Relaxed structures: Pb2TeS

In Pb2TeS, a fraction x of the Te atoms was replaced by Se. Every composition used one cell of 12 atoms with 3 of these sites, and the atoms and the lattice relaxed.

Pb2TeS (C2/m), relaxed in PBEsol (VASP):
{"group": "C2/m", "cell": {"a": 7.558, "b": 4.364, "c": 7.548, "beta": 109.5}, "sites": [["Pb", "4i", 0.2412, 0, 0.7236], ["S", "2d", 0, 0.5, 0.5], ["Te", "2a", 0, 0, 0]]}

Pb2SeS (C2/m), relaxed in PBEsol (VASP):
{"group": "C2/m", "cell": {"a": 7.353, "b": 4.246, "c": 7.353, "beta": 109.48}, "sites": [["Pb", "4i", 0.2467, 0, 0.7402], ["S", "2d", 0, 0.5, 0.5], ["Se", "2a", 0, 0, 0]]}
